ScMoMnCo (P4mm)

ScMoMnCo was modelled from ScVMnCo (P4mm; itself made from TiFe by substitution) by replacing V by Mo.

PBEsol: plane-wave DFT (VASP), gave the structure
PET-OMat-S: machine-learned potential, relaxed for itself
r2SCAN: meta-GGA DFT (Quantum ESPRESSO), at the PBEsol geometry
LDA: plane-wave DFT (Quantum ESPRESSO), at the PBEsol geometry

Computing times, on virtual CPUs of a shared server
Method | k-points | One run
PBEsol (VASP) | 13×13×6 | not given
LDA (Quantum ESPRESSO) | 13×13×6 | 4.7 min on 2 CPUs
r2SCAN (Quantum ESPRESSO) | 13×13×6 | 4.5 min on 8 CPUs
PET-OMat-S | n/a | 1.1 s on 1 CPU
One run is the wall time to compute the 4-atom cell from scratch, at fixed geometry with those k-points, plus any analysis of its bands, orbitals and charges, which differs between methods.

The density of states is a broadened average over interpolated bands, and can be 20% or more from the value at the Fermi level itself. The formation energy's elemental references include antiferromagnetic fcc Mn. The Fermi velocity is from interpolated bands, which at times puts it 10 to 20% too low. Bulk ScMoMnCo was computed with parallel spins. At its relaxed geometry under PBEsol, the lower of two antiparallel starts ends within 15 meV per magnetic atom, so the true order is left open.

The crystal is tetragonal (P4mm). Its primitive cell in fractional coordinates:
a, b, c = 2.991, 2.991, 6.185 Å; α, β, γ = 90°, 90°, 90°
Sc 0 0 0.998
Mo 0 0 0.4916
Mn 0.5 0.5 0.2789
Co 0.5 0.5 0.7315

At 0 K, PET-OMat-S finds no imaginary vibration in a supercell of 16 atoms.

Property | PBEsol | PET-OMat-S | r2SCAN | LDA
Formation energy (eV/atom) | −0.043 | −0.055 | n/a | n/a
Spin moment per atom (μB) | 0.27 | n/a | 0.74 | 0.20
Volume per atom (Å³) | 13.84 | 14.37 | n/a | n/a
Bulk modulus (GPa) | n/a | 138 | n/a | n/a
Density of states at E_F (states/eV per atom) | 0.91 | n/a | 1.18 | 1.09
Mean Fermi velocity (10⁵ m/s) | 2.0 | n/a | 2.0 | 1.7

It has no band gap in PBEsol, and the states at the Fermi level are mainly Co d, Mo d and Mn d. Local-orbital LDA in the program SIESTA disagrees on the spin moment per atom, giving 0.00 μB.